Relaxed structures: Bi4Sb2SeTe8

In a sheet of Bi4Sb2SeTe8, one Sb atom in 4 was replaced by Si, Ge or Cd. All runs used one cell of 30 atoms, in which the atoms and the in-plane lattice relaxed.

A sheet of Bi4Sb2SeTe8, relaxed in PBEsol:
30
Lattice="-2.1539 -11.1476 0 8.5738 0.008 0 0 0 20.531" pbc="T T F"
Te -0.013 -9.745 6.594
Te 4.274 -9.741 6.594
Te 2.138 -6.254 6.605
Te 6.425 -6.25 6.605
Te -0.006 -2.569 6.616
Te 4.281 -2.565 6.616
Bi -2.152 -11.139 8.253
Bi 2.135 -11.135 8.253
Sb -0.005 -7.372 8.321
Sb 4.282 -7.368 8.321
Bi 2.14 -3.785 8.387
Bi 6.427 -3.781 8.387
Te 2.135 -8.654 10.247
Te 6.422 -8.65 10.247
Se -0.005 -4.944 10.266
Se 4.282 -4.94 10.266
Te 2.143 -1.23 10.284
Te 6.43 -1.226 10.284
Bi 2.137 -6.099 12.144
Bi 6.424 -6.095 12.144
Sb -0.005 -2.516 12.21
Sb 4.282 -2.512 12.21
Bi -0.011 -9.897 12.278
Bi 4.276 -9.893 12.278
Te -0.003 -7.319 13.915
Te 4.283 -7.315 13.915
Te 2.139 -3.63 13.926
Te 6.426 -3.626 13.926
Te 0.004 -0.143 13.937
Te 4.291 -0.139 13.937

A sheet of Bi4Sb2SeTe8, relaxed in HSE06:
30
Lattice="-2.1587 -11.2498 0 8.6306 0.0008 0 0 0 20.531" pbc="T T F"
Te -0.002 -9.858 6.579
Te 4.314 -9.858 6.579
Te 2.156 -6.309 6.591
Te 6.472 -6.308 6.591
Te 0 -2.586 6.628
Te 4.315 -2.585 6.628
Sb -0.001 -7.468 8.253
Sb 4.314 -7.468 8.253
Bi 4.314 0.001 8.254
Bi 8.629 0.001 8.254
Bi 2.157 -3.824 8.387
Bi 6.472 -3.824 8.387
Te 2.157 -8.737 10.25
Te 6.473 -8.736 10.25
Se 0 -4.99 10.266
Se 4.315 -4.99 10.266
Te 2.157 -1.243 10.281
Te 6.472 -1.242 10.281
Bi 2.157 -6.156 12.144
Bi 6.473 -6.155 12.144
Bi 0 -9.98 12.277
Bi 4.315 -9.98 12.277
Sb 0 -2.512 12.278
Sb 4.316 -2.511 12.278
Te -0.001 -7.394 13.903
Te 4.315 -7.394 13.903
Te 2.158 -3.671 13.94
Te 6.473 -3.671 13.94
Te 0.001 -0.122 13.952
Te 4.316 -0.122 13.952

Si substituting for Sb in a sheet of Bi4Sb2SeTe8, 1 in 4, relaxed in PBEsol:
30
Lattice="-2.1379 -11.062 0 8.5439 0.0015 0 0 0 20.531" pbc="T T F"
Te 4.273 -9.675 6.557
Te 4.27 -2.639 6.621
Te 0.001 -2.548 6.616
Te -0.007 -9.567 6.659
Te 1.909 -6.346 6.771
Te 6.637 -6.345 6.767
Bi 6.4 -11.042 8.24
Bi 4.282 -0.019 8.207
Si 0.004 -7.497 8.317
Sb 4.269 -7.323 8.304
Bi 2.103 -3.803 8.414
Bi 6.446 -3.808 8.412
Te 2.087 -8.529 10.132
Te 6.456 -8.491 10.162
Se -0.002 -4.917 10.313
Se 4.272 -4.898 10.291
Te 2.143 -1.21 10.262
Te 6.398 -1.214 10.276
Sb 0.007 -2.499 12.145
Bi -0.013 -9.769 12.224
Bi 4.28 -9.776 12.226
Bi 2.136 -6.048 12.161
Bi 6.4 -6.026 12.178
Sb 4.256 -2.469 12.195
Te 0.002 -7.262 13.943
Te 4.269 -7.262 13.946
Te 2.119 -3.586 13.921
Te 6.419 -3.525 13.919
Te 0.022 -0.079 13.887
Te 4.256 -0.073 13.897

Si substituting for Sb in a sheet of Bi4Sb2SeTe8, 1 in 4, relaxed in r2SCAN (doubtful: this method may have relaxed the cell to another structure than the given one):
30
Lattice="-2.1672 -11.2282 0 8.6517 0.0033 0 0 0 20.531" pbc="T T F"
Te 4.324 -9.858 6.537
Te -0.007 -9.818 6.553
Te 4.324 -2.686 6.626
Te 0.002 -2.587 6.62
Te 1.964 -6.429 6.718
Te 6.699 -6.428 6.721
Si 0.014 -7.7 8.092
Bi 4.339 -0.034 8.21
Bi 8.645 0.001 8.239
Sb 4.313 -7.486 8.268
Bi 2.135 -3.861 8.411
Bi 6.524 -3.877 8.407
Te 2.108 -8.646 10.109
Te 6.531 -8.621 10.167
Se 4.328 -4.977 10.289
Te 2.169 -1.229 10.264
Te 6.481 -1.224 10.271
Se -0.007 -4.848 10.421
Bi 4.34 -9.907 12.24
Bi 2.166 -6.13 12.188
Bi 6.474 -6.113 12.193
Sb 0.003 -2.521 12.197
Bi -0.032 -9.914 12.259
Sb 4.311 -2.473 12.281
Te -2.152 -11.223 13.941
Te 0.003 -7.368 13.949
Te 6.498 -3.585 13.949
Te 4.306 -0.049 13.935
Te 4.318 -7.367 13.958
Te 2.148 -3.639 13.951

Si substituting for Sb in a sheet of Bi4Sb2SeTe8, 1 in 4, relaxed in HSE06 (doubtful: this method may have relaxed the cell to another structure than the given one):
30
Lattice="-2.1452 -11.1984 0 8.5739 0.0014 0 0 0 20.531" pbc="T T F"
Te -0.004 -9.761 6.567
Te 4.285 -9.808 6.557
Te 4.284 -2.662 6.632
Te 0.005 -2.569 6.629
Te 1.946 -6.393 6.73
Te 6.648 -6.4 6.743
Si 0.028 -7.662 8.115
Bi 6.423 -11.189 8.239
Bi 4.29 -0.022 8.213
Sb 4.277 -7.463 8.295
Bi 6.462 -3.857 8.404
Bi 2.118 -3.84 8.415
Te 2.045 -8.613 10.095
Te 6.508 -8.604 10.161
Se 4.291 -4.969 10.285
Te 2.145 -1.222 10.27
Te 6.423 -1.218 10.26
Se -0.007 -4.836 10.419
Bi 4.307 -9.884 12.216
Bi 2.146 -6.12 12.178
Bi 6.426 -6.11 12.181
Sb 0 -2.53 12.185
Bi -0.024 -9.918 12.296
Sb 4.283 -2.484 12.272
Te 0.004 -7.355 13.943
Te 4.281 -7.363 13.934
Te 2.131 -3.637 13.932
Te 6.438 -3.61 13.939
Te 4.292 -0.083 13.929
Te 8.556 -0.014 13.933

Ge substituting for Sb in a sheet of Bi4Sb2SeTe8, 1 in 4, relaxed in PBEsol:
30
Lattice="-2.1368 -11.066 0 8.5569 -0.0018 0 0 0 20.531" pbc="T T F"
Te -0.007 -9.651 6.604
Te 4.291 -9.677 6.558
Te 0.004 -2.557 6.614
Te 4.275 -2.627 6.62
Te 2.016 -6.316 6.72
Te 6.549 -6.311 6.706
Bi 6.419 -11.056 8.233
Bi 4.286 -0.011 8.191
Ge 0.001 -7.479 8.298
Sb 4.285 -7.325 8.319
Bi 2.117 -3.804 8.41
Bi 6.447 -3.81 8.399
Te 2.128 -8.568 10.184
Te 6.434 -8.551 10.225
Se -0.002 -4.875 10.331
Se 4.281 -4.905 10.283
Te 2.154 -1.203 10.262
Te 6.403 -1.216 10.287
Sb 0.013 -2.48 12.137
Bi 2.137 -6.054 12.152
Bi 6.417 -6.037 12.168
Sb 4.26 -2.464 12.201
Bi -0.005 -9.782 12.252
Bi 4.284 -9.79 12.259
Te 0.003 -7.258 13.944
Te 4.277 -7.25 13.946
Te 2.116 -3.586 13.913
Te 6.439 -3.522 13.902
Te 0.017 -0.087 13.915
Te 4.262 -0.098 13.93

Ge substituting for Sb in a sheet of Bi4Sb2SeTe8, 1 in 4, relaxed in r2SCAN (doubtful: this method may have relaxed the cell to another structure than the given one):
30
Lattice="-2.1668 -11.2334 0 8.6588 0.0016 0 0 0 20.531" pbc="T T F"
Te -0.01 -9.88 6.526
Te 4.336 -9.86 6.534
Te 4.325 -2.66 6.62
Te 0.002 -2.592 6.615
Te 2.059 -6.397 6.68
Te 6.606 -6.388 6.667
Ge 0.003 -7.67 8.123
Bi -0.002 -0.007 8.231
Bi 4.339 -0.018 8.193
Sb 4.327 -7.472 8.268
Bi 2.149 -3.86 8.405
Bi 6.515 -3.871 8.391
Te 2.141 -8.679 10.167
Te 6.51 -8.674 10.229
Se 4.331 -4.993 10.269
Te 2.177 -1.226 10.267
Te 6.483 -1.23 10.287
Se -0.005 -4.851 10.408
Bi 2.166 -6.137 12.179
Bi 6.486 -6.126 12.184
Sb 0.009 -2.509 12.186
Bi -0.023 -9.925 12.269
Bi 4.338 -9.925 12.267
Sb 4.315 -2.465 12.293
Te 0.003 -7.37 13.948
Te 2.143 -3.641 13.946
Te 6.515 -3.585 13.936
Te 4.324 -7.363 13.957
Te 4.313 -0.071 13.966
Te 0.013 -0.02 13.954

Ge substituting for Sb in a sheet of Bi4Sb2SeTe8, 1 in 4, relaxed in HSE06 (doubtful: this method may have relaxed the cell to another structure than the given one):
30
Lattice="-2.1479 -11.209 0 8.5779 0.0027 0 0 0 20.531" pbc="T T F"
Te -0.008 -9.827 6.538
Te 4.288 -9.809 6.55
Te 0 -2.576 6.622
Te 4.283 -2.632 6.629
Te 2.05 -6.354 6.688
Te 6.533 -6.348 6.681
Ge 0.006 -7.626 8.149
Bi 6.429 -11.202 8.225
Bi 4.288 -0.005 8.199
Sb 4.281 -7.449 8.282
Bi 2.127 -3.836 8.411
Bi 6.447 -3.846 8.395
Te 2.105 -8.662 10.171
Te 6.464 -8.662 10.227
Se 4.29 -4.979 10.266
Te 2.151 -1.218 10.268
Te 6.425 -1.22 10.275
Se -0.004 -4.85 10.396
Bi 2.145 -6.131 12.164
Bi 6.433 -6.126 12.165
Sb 0.005 -2.519 12.186
Bi -0.02 -9.932 12.301
Bi 4.3 -9.913 12.258
Sb 4.284 -2.476 12.284
Te 0.004 -7.359 13.937
Te 4.287 -7.36 13.933
Te 2.129 -3.645 13.929
Te 6.449 -3.612 13.926
Te -0.003 -0.055 13.951
Te 4.287 -0.104 13.962

Cd substituting for Sb in a sheet of Bi4Sb2SeTe8, 1 in 4, relaxed in PBEsol (doubtful: the cells may differ in a second way, such as a distortion that only some of them made, so their differences needn't come from the stated change):
30
Lattice="-2.1343 -11.1042 0 8.555 -0.0034 0 0 0 20.531" pbc="T T F"
Te -0.002 -10.042 6.392
Te 4.282 -9.704 6.595
Te -0.018 -2.645 6.645
Te 2.236 -6.256 6.698
Te 6.376 -6.275 6.744
Te 4.302 -2.606 6.676
Cd 0.045 -7.634 7.919
Bi 0.027 -0.039 8.2
Bi 4.246 -0.019 8.201
Sb 4.281 -7.409 8.415
Bi 2.144 -3.821 8.448
Bi 6.426 -3.824 8.465
Te 6.575 -8.556 10.173
Te 1.962 -8.522 10.172
Se 4.268 -4.957 10.309
Te 2.137 -1.194 10.31
Te 6.409 -1.193 10.278
Se 0.008 -4.791 10.436
Bi 4.309 -9.756 12.163
Bi 6.427 -6.07 12.196
Bi 2.117 -6.044 12.202
Sb -0.032 -2.47 12.153
Sb 4.298 -2.441 12.206
Bi -0.018 -9.833 12.347
Te 4.274 -7.3 13.95
Te 6.416 -3.574 13.926
Te 2.131 -3.507 13.915
Te 4.369 -0.053 13.906
Te 8.448 -0.011 13.937
Te -0.002 -7.267 13.991

Cd substituting for Sb in a sheet of Bi4Sb2SeTe8, 1 in 4, relaxed in r2SCAN (doubtful: the cells may differ in a second way, such as a distortion that only some of them made, so their differences needn't come from the stated change):
30
Lattice="-2.1715 -11.2788 0 8.6602 0.005 0 0 0 20.531" pbc="T T F"
Te -0.015 -10.21 6.373
Te 4.32 -9.877 6.567
Te 2.28 -6.325 6.644
Te -0.023 -2.669 6.628
Te 4.355 -2.627 6.653
Te 6.487 -6.371 6.755
Cd 0.091 -7.768 7.886
Bi 0.029 -0.048 8.183
Bi 4.293 -0.016 8.179
Sb 4.322 -7.523 8.353
Bi 2.187 -3.877 8.406
Bi 6.497 -3.867 8.439
Te 1.966 -8.633 10.144
Te 6.59 -8.697 10.204
Se 4.312 -5.055 10.27
Te 2.157 -1.215 10.311
Te 6.482 -1.207 10.292
Se -0.001 -4.823 10.464
Bi 4.375 -9.928 12.22
Bi 6.488 -6.161 12.216
Bi 2.143 -6.142 12.207
Sb -0.036 -2.527 12.168
Bi -0.042 -9.985 12.348
Sb 4.346 -2.441 12.295
Te 2.148 -3.586 13.936
Te 6.401 -11.25 13.973
Te -0.008 -7.382 13.985
Te 4.314 -7.408 13.96
Te 6.491 -3.633 13.953
Te 4.384 -0.044 13.954

Cd substituting for Sb in a sheet of Bi4Sb2SeTe8, 1 in 4, relaxed in HSE06 (doubtful: the cells may differ in a second way, such as a distortion that only some of them made, so their differences needn't come from the stated change):
30
Lattice="-2.1619 -11.2629 0 8.5777 0.0134 0 0 0 20.531" pbc="T T F"
Te -0.025 -10.196 6.376
Te 4.268 -9.825 6.564
Te 2.262 -6.268 6.642
Te -0.025 -2.644 6.647
Te 4.309 -2.605 6.667
Te 6.42 -6.333 6.752
Cd 0.096 -7.742 7.869
Bi 0.021 -0.031 8.179
Bi 4.261 0.005 8.177
Sb 4.272 -7.483 8.336
Bi 2.166 -3.847 8.422
Bi 6.425 -3.847 8.441
Te 1.915 -8.619 10.146
Te 6.504 -8.699 10.231
Se 4.269 -5.027 10.283
Te 2.134 -1.2 10.313
Te 6.421 -1.206 10.306
Se -0.003 -4.803 10.474
Bi 4.316 -9.926 12.226
Bi 2.127 -6.151 12.191
Bi 6.421 -6.163 12.201
Sb -0.028 -2.543 12.16
Sb 4.298 -2.445 12.301
Bi -0.051 -9.976 12.353
Te 4.273 -7.404 13.949
Te 2.122 -3.611 13.925
Te 6.433 -3.646 13.936
Te 6.333 -11.248 13.962
Te -0.009 -7.378 13.974
Te 4.324 -0.08 13.96
